Relaxed structures: SnSi4C5

The amount of B in SnSi4C5 was varied, by putting it in place of one C atom (site 3 of 3) in cells of 20 and 10 atoms. In each cell the atoms and the lattice relaxed.

B substituting for C (site 3 of 3) in SnSi4C5 (I-4m2), 10% B, spin-polarized, relaxed in PBE (VASP):
20
Lattice="-3.1534 3.2233 0 -3.1536 -3.2234 0 1.5768 1.6117 11.5459" pbc="T T T"
C -3.153 0 0.029
C 0 0 0.015
Si -3.153 -1.613 1.084
Si -3.154 1.613 1.084
C -1.577 -1.612 2.171
C -1.577 1.612 2.162
Si -4.73 -0.006 3.233
Si -1.577 0.005 3.233
C -3.153 0 4.277
C 0 0 4.276
Sn -3.151 -1.612 5.69
Sn -3.156 1.612 5.69
B -1.577 1.612 7.242
C -1.577 -1.612 7.259
Si -1.577 -0.025 8.321
Si -1.577 3.248 8.321
C -3.153 0 9.428
C 0 0 9.429
Si -3.144 1.611 10.485
Si -0.01 1.612 10.485

B substituting for C (site 3 of 3) in SnSi4C5 (I-4m2), 20% B, relaxed in PBE (VASP):
10
Lattice="0 -3.2371 0 -3.1249 0 0 1.5625 -1.6185 -11.7823" pbc="T T T"
C -1.562 -1.619 -11.738
Si -1.562 -3.237 -10.679
C 0 -3.237 -9.589
Si 0 -1.619 -8.527
C -1.562 -1.619 -7.474
Sn -1.562 -3.237 -6.065
B 0 -3.237 -4.378
Si 0 -1.619 -3.211
C -1.562 -1.619 -2.097
Si -1.562 -3.237 -1.044

B substituting for C (site 3 of 3) in SnSi4C5 (I-4m2), 20% B, relaxed in r2SCAN (VASP):
10
Lattice="0 -3.2186 0 -3.1071 0 0 1.5535 -1.6093 -11.7252" pbc="T T T"
C -1.554 -1.609 -11.68
Si -1.554 -3.219 -10.625
C 0 -3.219 -9.543
Si 0 -1.609 -8.485
C -1.554 -1.609 -7.439
Sn -1.554 -3.219 -6.039
B 0 -3.219 -4.361
Si 0 -1.609 -3.193
C -1.554 -1.609 -2.086
Si -1.554 -3.219 -1.037
